Relaxed structures: Pt3Ag7

The outermost plane of Ag on both faces of a (110) film of Pt3Ag7 was replaced by Cu, Au or Hg. The film has 40 atoms in its cell. They relaxed, at the in-plane lattice that an earlier step gave it.

A (110) film of Pt3Ag7, about 9 Å thick ({111} on the underlying cubic axes), relaxed in PBEsol:
40
Lattice="14.1247 0 0 0 4.9235 0 0 0 19.9109" pbc="T T F"
Ag 12.759 0.767 6.416
Ag 7.227 0.861 6.428
Ag 2.802 3.317 6.436
Ag 8.634 3.296 6.434
Ag 1.4 0.82 6.457
Ag 4.302 0.873 6.458
Ag 5.732 3.336 6.454
Pt 10.049 0.767 6.624
Pt 11.363 3.208 6.636
Pt 14.088 3.21 6.585
Pt 0.026 1.7 8.819
Ag 2.851 1.727 8.781
Ag 5.725 1.731 8.781
Ag 8.569 1.733 8.801
Ag 1.44 4.185 8.797
Ag 4.296 4.19 8.781
Ag 7.17 4.19 8.773
Pt 9.999 4.166 8.84
Ag 12.789 4.192 8.818
Pt 11.364 1.699 8.861
Ag 2.851 0.149 11.13
Ag 5.725 0.144 11.13
Ag 8.569 0.143 11.11
Pt 0.026 0.176 11.092
Pt 11.364 0.177 11.05
Ag 1.44 2.614 11.114
Ag 4.296 2.61 11.13
Ag 7.17 2.609 11.138
Pt 9.999 2.634 11.071
Ag 12.789 2.607 11.092
Pt 10.049 1.108 13.287
Pt 11.363 3.591 13.275
Pt 14.088 3.59 13.326
Ag 4.302 1.003 13.453
Ag 7.227 1.015 13.483
Ag 1.4 1.056 13.454
Ag 12.759 1.109 13.495
Ag 2.802 3.482 13.475
Ag 5.732 3.463 13.457
Ag 8.634 3.503 13.477

A (110) film of Pt3Ag7, about 9 Å thick ({111} on the underlying cubic axes), relaxed in r2SCAN:
40
Lattice="14.1247 0 0 0 4.9235 0 0 0 19.9109" pbc="T T F"
Ag 12.756 0.73 6.329
Ag 7.227 0.83 6.335
Ag 2.801 3.286 6.346
Ag 8.631 3.263 6.348
Ag 1.404 0.787 6.378
Ag 4.305 0.843 6.372
Ag 5.731 3.306 6.366
Pt 14.09 3.174 6.531
Pt 10.045 0.73 6.576
Pt 11.36 3.169 6.593
Ag 7.17 4.183 8.744
Pt 0.03 1.691 8.806
Ag 2.851 1.719 8.753
Ag 5.723 1.723 8.753
Ag 8.566 1.726 8.774
Ag 1.445 4.175 8.771
Ag 4.299 4.182 8.756
Pt 9.991 4.161 8.827
Ag 12.789 4.183 8.792
Pt 11.369 1.692 8.852
Pt 0.03 0.184 11.105
Ag 8.566 0.15 11.137
Pt 11.369 0.183 11.059
Ag 1.445 2.624 11.14
Pt 9.991 2.638 11.083
Ag 12.789 2.616 11.119
Ag 2.851 0.157 11.158
Ag 5.723 0.153 11.158
Ag 4.299 2.617 11.155
Ag 7.17 2.617 11.166
Pt 10.045 1.146 13.335
Pt 11.36 3.63 13.318
Pt 14.09 3.625 13.38
Ag 4.305 1.032 13.539
Ag 1.404 1.088 13.533
Ag 5.731 3.493 13.545
Ag 7.227 1.046 13.576
Ag 12.756 1.145 13.582
Ag 2.801 3.513 13.565
Ag 8.631 3.536 13.563

A (110) film of Pt3Ag7, about 9 Å thick ({111} on the underlying cubic axes), with Cu for the outermost Ag, relaxed in PBEsol:
40
Lattice="14.1247 0 0 0 4.9235 0 0 0 20.079" pbc="T T F"
Cu 0.882 0.727 6.714
Pt 0.06 3.207 6.711
Cu 8.98 3.326 6.708
Pt 11.488 3.268 6.741
Cu 2.783 4.073 6.748
Cu 4.978 0.551 6.836
Pt 9.931 0.849 6.763
Cu 12.569 0.857 6.766
Cu 7.317 1.504 6.768
Cu 5.136 3.018 6.831
Ag 2.883 1.791 8.123
Ag 7.128 4.275 8.333
Pt 0.058 1.713 8.902
Pt 10.016 4.188 8.911
Ag 12.83 4.216 8.918
Pt 11.371 1.72 8.952
Ag 5.793 1.829 8.992
Ag 8.544 1.833 9.007
Ag 1.49 4.251 8.972
Ag 4.224 4.274 8.976
Ag 5.793 0.046 11.087
Ag 8.544 0.043 11.072
Pt 11.371 0.156 11.127
Ag 1.49 2.549 11.107
Ag 4.224 2.526 11.103
Pt 0.058 0.162 11.177
Pt 10.016 2.611 11.168
Ag 12.83 2.583 11.161
Ag 7.128 2.524 11.746
Ag 2.883 0.085 11.957
Cu 4.978 1.324 13.243
Cu 5.136 3.781 13.248
Cu 7.317 0.371 13.311
Pt 9.931 1.027 13.316
Cu 12.569 1.019 13.313
Cu 2.783 2.726 13.331
Pt 11.488 3.531 13.338
Cu 0.882 1.149 13.365
Cu 8.98 3.473 13.371
Pt 0.06 3.592 13.368

A (110) film of Pt3Ag7, about 9 Å thick ({111} on the underlying cubic axes), with Cu for the outermost Ag, relaxed in r2SCAN:
40
Lattice="14.1247 0 0 0 4.9235 0 0 0 20.079" pbc="T T F"
Cu 9.004 3.315 6.644
Cu 0.846 0.681 6.659
Pt 9.908 0.835 6.724
Cu 12.543 0.839 6.731
Cu 7.311 1.532 6.705
Cu 5.13 2.985 6.746
Pt 0.076 3.158 6.66
Pt 11.501 3.246 6.704
Cu 2.793 4.084 6.671
Cu 4.994 0.52 6.751
Ag 2.88 1.767 7.968
Ag 7.125 4.259 8.211
Pt 0.09 1.703 8.89
Pt 11.373 1.718 8.947
Ag 1.514 4.229 8.944
Ag 4.252 4.246 8.934
Pt 9.996 4.186 8.898
Ag 12.841 4.208 8.901
Ag 5.761 1.804 8.958
Ag 8.524 1.825 8.99
Ag 5.761 0.071 11.121
Ag 8.524 0.051 11.089
Pt 11.373 0.158 11.132
Ag 1.514 2.57 11.135
Ag 4.252 2.553 11.145
Pt 0.09 0.173 11.189
Pt 9.996 2.613 11.181
Ag 12.841 2.591 11.178
Ag 7.125 2.54 11.868
Ag 2.88 0.108 12.111
Cu 12.543 1.037 13.348
Cu 4.994 1.356 13.328
Cu 5.13 3.814 13.333
Cu 7.311 0.344 13.374
Pt 9.908 1.041 13.355
Cu 0.846 1.194 13.42
Cu 2.793 2.715 13.408
Cu 9.004 3.484 13.435
Pt 0.076 3.641 13.419
Pt 11.501 3.553 13.375

A (110) film of Pt3Ag7, about 9 Å thick ({111} on the underlying cubic axes), with Au for the outermost Ag, relaxed in PBEsol:
40
Lattice="14.1247 0 0 0 4.9235 0 0 0 20.079" pbc="T T F"
Au 1.418 0.822 6.523
Au 12.754 0.773 6.534
Au 4.296 0.871 6.514
Au 7.195 0.863 6.497
Au 2.824 3.318 6.502
Au 5.736 3.336 6.512
Au 8.621 3.298 6.531
Pt 14.115 3.223 6.63
Pt 10.015 0.771 6.671
Pt 11.362 3.21 6.694
Pt 0.026 1.694 8.903
Ag 2.846 1.729 8.876
Ag 5.723 1.731 8.874
Ag 8.572 1.727 8.895
Pt 11.362 1.695 8.942
Ag 1.438 4.183 8.891
Ag 4.298 4.191 8.875
Ag 7.174 4.192 8.874
Pt 10.014 4.167 8.928
Ag 12.795 4.174 8.905
Pt 11.362 0.18 11.137
Ag 2.846 0.147 11.203
Ag 5.723 0.145 11.205
Ag 8.572 0.149 11.184
Pt 0.026 0.182 11.176
Ag 1.438 2.616 11.188
Ag 4.298 2.609 11.204
Ag 7.174 2.607 11.205
Pt 10.014 2.633 11.151
Ag 12.795 2.625 11.174
Pt 10.015 1.105 13.408
Pt 11.362 3.589 13.385
Pt 14.115 3.576 13.449
Au 12.754 1.102 13.545
Au 8.621 3.501 13.548
Au 4.296 1.005 13.565
Au 7.195 1.013 13.582
Au 1.418 1.053 13.556
Au 2.824 3.481 13.577
Au 5.736 3.464 13.567

A (110) film of Pt3Ag7, about 9 Å thick ({111} on the underlying cubic axes), with Au for the outermost Ag, relaxed in r2SCAN:
40
Lattice="14.1247 0 0 0 4.9235 0 0 0 20.079" pbc="T T F"
Au 1.417 0.784 6.443
Au 4.298 0.837 6.434
Au 7.199 0.828 6.412
Au 2.821 3.282 6.418
Au 5.734 3.301 6.429
Au 12.751 0.731 6.458
Au 8.62 3.262 6.453
Pt 10.016 0.728 6.616
Pt 11.36 3.164 6.647
Pt 14.114 3.18 6.572
Pt 0.027 1.683 8.892
Ag 2.845 1.719 8.852
Ag 5.723 1.721 8.852
Ag 8.573 1.717 8.869
Pt 11.367 1.688 8.934
Ag 1.441 4.172 8.867
Ag 4.3 4.181 8.853
Ag 7.177 4.184 8.851
Pt 10.009 4.16 8.917
Ag 12.796 4.163 8.879
Pt 11.367 0.188 11.145
Pt 0.027 0.192 11.187
Ag 2.845 0.157 11.227
Ag 5.723 0.154 11.227
Ag 8.573 0.159 11.21
Ag 1.441 2.627 11.212
Ag 4.3 2.618 11.226
Ag 7.177 2.615 11.228
Pt 10.009 2.639 11.162
Ag 12.796 2.636 11.2
Pt 11.36 3.635 13.432
Pt 10.016 1.147 13.463
Pt 14.114 3.619 13.507
Au 4.298 1.039 13.645
Au 1.417 1.091 13.636
Au 12.751 1.145 13.621
Au 5.734 3.498 13.65
Au 8.62 3.537 13.626
Au 7.199 1.048 13.667
Au 2.821 3.517 13.661

A (110) film of Pt3Ag7, about 9 Å thick ({111} on the underlying cubic axes), with Hg for the outermost Ag, relaxed in PBEsol:
40
Lattice="14.1247 0 0 0 4.9235 0 0 0 20.079" pbc="T T F"
Hg 7.326 0.824 5.908
Hg 12.624 0.755 6.142
Hg 8.804 3.253 6.14
Hg 4.311 0.852 6.236
Hg 2.725 3.297 6.153
Hg 1.278 0.804 6.406
Hg 5.815 3.309 6.445
Pt 14.082 3.23 6.604
Pt 9.975 0.764 6.72
Pt 11.434 3.201 6.717
Ag 7.195 4.209 8.841
Pt 0.017 1.693 8.895
Ag 2.845 1.737 8.854
Ag 5.714 1.742 8.885
Ag 8.549 1.735 8.882
Pt 11.36 1.683 8.93
Pt 9.99 4.142 8.917
Ag 1.448 4.18 8.882
Ag 4.308 4.206 8.862
Ag 12.787 4.197 8.896
Pt 11.36 0.193 11.149
Ag 2.845 0.139 11.225
Ag 5.714 0.133 11.194
Ag 8.549 0.141 11.197
Pt 0.017 0.182 11.184
Ag 1.448 2.619 11.197
Ag 4.308 2.593 11.217
Ag 7.195 2.59 11.238
Ag 12.787 2.602 11.183
Pt 9.99 2.657 11.162
Pt 9.975 1.112 13.359
Pt 11.434 3.599 13.362
Pt 14.082 3.569 13.475
Hg 5.815 3.49 13.634
Hg 1.278 1.072 13.673
Hg 4.311 1.024 13.843
Hg 12.624 1.121 13.937
Hg 2.725 3.502 13.926
Hg 8.804 3.546 13.939
Hg 7.326 1.051 14.171
